Orthorhombic In4N2PSb from first principles

The starting structure is that of InP (F-43m), with 1/2 of the P replaced by N and 1/4 of the P replaced by Sb in one ordered arrangement.

Method
We optimised the atoms and lattice with plane-wave r2SCAN in VASP, keeping the symmetry. For comparison we relaxed it with PBEsol (VASP) and the machine-learned potential PET-MAD-S 1.6.

Computing times, on virtual CPUs of a shared Intel Xeon server
Method | k-points | One run
r2SCAN (VASP) | 10×6×6 | not given
r2SCAN (GPAW) | 10×6×6 | 7.8 min on 8 CPUs
PBEsol (VASP) | 10×6×6 | not given
LAK (VASP) | 10×6×6 | not given
TM (VASP) | 10×6×6 | not given
HSE06 (VASP) | 10×6×6 | not given
PET-MAD-S 1.6 | n/a | under 1 s on 1 CPU
One run is the wall time to compute the 8-atom cell from scratch, at fixed geometry with those k-points, plus any analysis of its bands, orbitals and charges, which differs between methods. HSE06 (VASP) takes its exact exchange from every second k-point along each axis.

The formation energy's elemental references include orthorhombic P. The density of states is a broadened average over interpolated bands, and can be 20% or more from the value at the Fermi level itself.

Structure
The crystal is orthorhombic (Amm2). Its primitive cell in extended XYZ format, in Å:
8
Lattice="3.8919 0 0 0 3.9945 5.6907 0 -3.9945 5.6907" pbc="T T T"
N 1.946 -1.994 4.273
N 1.946 1.994 4.273
P 0 0 7.12
In 0 2.107 3.151
In 0 -2.107 3.151
In 1.946 0 10.935
In 1.946 0 5.467
Sb 0 0 1.465

Properties
Formation energy (eV/atom): r2SCAN gives 0.073, PBEsol gives 0.175, PET-MAD-S 1.6 gives 0.052
Volume per atom (Å³): r2SCAN gives 22.12, PBEsol gives 21.81, PET-MAD-S 1.6 gives 21.98
Bulk modulus (GPa): PET-MAD-S 1.6 gives 80
Density of states at E_F (states/eV per atom): r2SCAN gives 0.14, PBEsol gives 0.18

It has no band gap in r2SCAN. It has none in HSE06 either.

Stability
At 0 K, PET-MAD-S 1.6 finds no imaginary vibration in a supercell of 64 atoms. In r2SCAN it is unstable against its elements.